Computed properties of Ba3Pd2Zn2 (Immm)

The starting structure is a calculated one from the Alexandria database (agm005556487).

r2SCAN: meta-GGA DFT (VASP), gave the structure
PBEsol: plane-wave DFT (VASP), relaxed for itself
PET-OMat-S: machine-learned potential, relaxed for itself

Computing times, on virtual CPUs of a shared Intel Xeon server
Method | k-points | One run
r2SCAN (VASP) | 9×9×9 | not given
r2SCAN (GPAW) | 9×9×9 | 56 min on 8 CPUs
PBEsol (VASP) | 9×9×9 | not given
MS-PBEl (VASP) | 9×9×9 | not given
PET-OMat-S | n/a | under 1 s on 1 CPU
One run is the wall time to compute the 7-atom cell from scratch, at fixed geometry with those k-points, plus any analysis of its bands, orbitals and charges, which differs between methods.

The density of states is a broadened average over interpolated bands, and can be 20% or more from the value at the Fermi level itself.

Formation energy (eV/atom): r2SCAN gives −0.455, PBEsol gives −0.400, PET-OMat-S gives −0.442
Volume per atom (Å³): r2SCAN gives 30.04, PBEsol gives 28.36, PET-OMat-S gives 30.97
Bulk modulus (GPa): PET-OMat-S gives 26
Density of states at E_F (states/eV per atom): r2SCAN gives 0.59, PBEsol gives 0.58

It has no band gap in r2SCAN.

At 0 K, PET-OMat-S finds no imaginary vibration in a supercell of 28 atoms.

The crystal is orthorhombic (Immm). Its primitive cell in extended XYZ format, in Å:
7
Lattice="-4.4668 0 0 0 4.6409 0 2.2334 -2.3205 -10.1437" pbc="T T T"
Zn -2.233 2.32 -1.332
Zn 0 0 -8.812
Pd 0 2.32 -2.681
Pd -2.233 0 -7.463
Ba 0 0 0
Ba 0 2.32 -6.415
Ba -2.233 0 -3.729